Relaxed structures: BiSbSe2Te

One point defect at a time was put into a sheet of BiSbSe2Te: Se vacancy (next to 1 Bi and 2 Sb); Se vacancy (next to 2 Bi and 1 Sb); Sb vacancy. The perfect cell has 20 atoms. Its lattice was held, and the atoms relaxed.

A neutral Se vacancy (next to 1 Bi and 2 Sb) in a sheet of BiSbSe2Te, 20-atom cell, relaxed in PBEsol (VASP):
19
Lattice="-7.1724 4.1348 0 0 -8.2695 0 0 0 20.1991" pbc="T T F"
Se -2.493 -4.087 6.545
Se -2.493 -0.048 6.545
Se -5.86 -2.067 6.594
Bi -1.228 -6.202 7.955
Bi -1.068 -2.067 7.997
Sb -4.8 -4.143 8.088
Sb -4.8 0.008 8.088
Te -3.581 -2.067 9.994
Te -0.017 -8.248 10.102
Te -0.017 -4.156 10.102
Te -3.592 2.067 10.096
Sb -2.404 -4.147 12.157
Bi -5.934 -2.067 12.209
Sb -2.404 0.013 12.157
Bi -5.992 2.067 12.187
Se -1.289 -6.202 13.62
Se -1.299 -2.067 13.632
Se -4.698 -4.156 13.694
Se -4.698 0.021 13.694

A neutral Se vacancy (next to 2 Bi and 1 Sb) in a sheet of BiSbSe2Te, 20-atom cell, relaxed in PBEsol (VASP):
19
Lattice="-7.1724 4.1348 0 0 -8.2695 0 0 0 20.1991" pbc="T T F"
Se -2.448 -4.135 6.522
Se -5.922 -2.054 6.589
Se -5.922 2.054 6.589
Bi -1.25 -6.356 7.998
Sb -4.746 -4.135 7.952
Bi -1.25 -1.913 7.998
Sb -4.799 0 8.175
Te -0.017 -4.135 9.988
Te -3.578 -6.179 10.106
Te -7.123 -4.135 10.101
Te -3.578 -2.091 10.106
Sb -2.375 0 12.07
Sb -2.405 -4.135 12.221
Bi -5.977 -2.025 12.209
Bi -5.977 2.025 12.209
Se -1.275 -6.218 13.652
Se -4.678 -4.135 13.675
Se -1.275 -2.052 13.652
Se -4.637 0 13.689

A neutral Sb vacancy in a sheet of BiSbSe2Te, 20-atom cell, relaxed in PBEsol (VASP):
19
Lattice="-7.1724 4.1348 0 0 -8.2695 0 0 0 20.1991" pbc="T T F"
Se -2.486 -4.135 6.48
Se -2.297 0 6.463
Se -5.792 -2.043 6.75
Se -5.792 2.043 6.75
Bi -1.138 -6.308 7.896
Sb -4.8 -4.135 7.897
Bi -1.138 -1.961 7.896
Te -3.692 -1.932 10.182
Te -7.134 0 10.212
Te -0.022 0 10.219
Te -3.692 1.932 10.182
Sb -2.457 -4.135 11.853
Sb -2.455 0 12.098
Bi -5.985 -2.034 12.263
Bi -5.985 2.034 12.263
Se -1.459 -6.061 13.562
Se -4.544 -4.135 13.64
Se -1.459 -2.208 13.562
Se -4.625 0 13.771
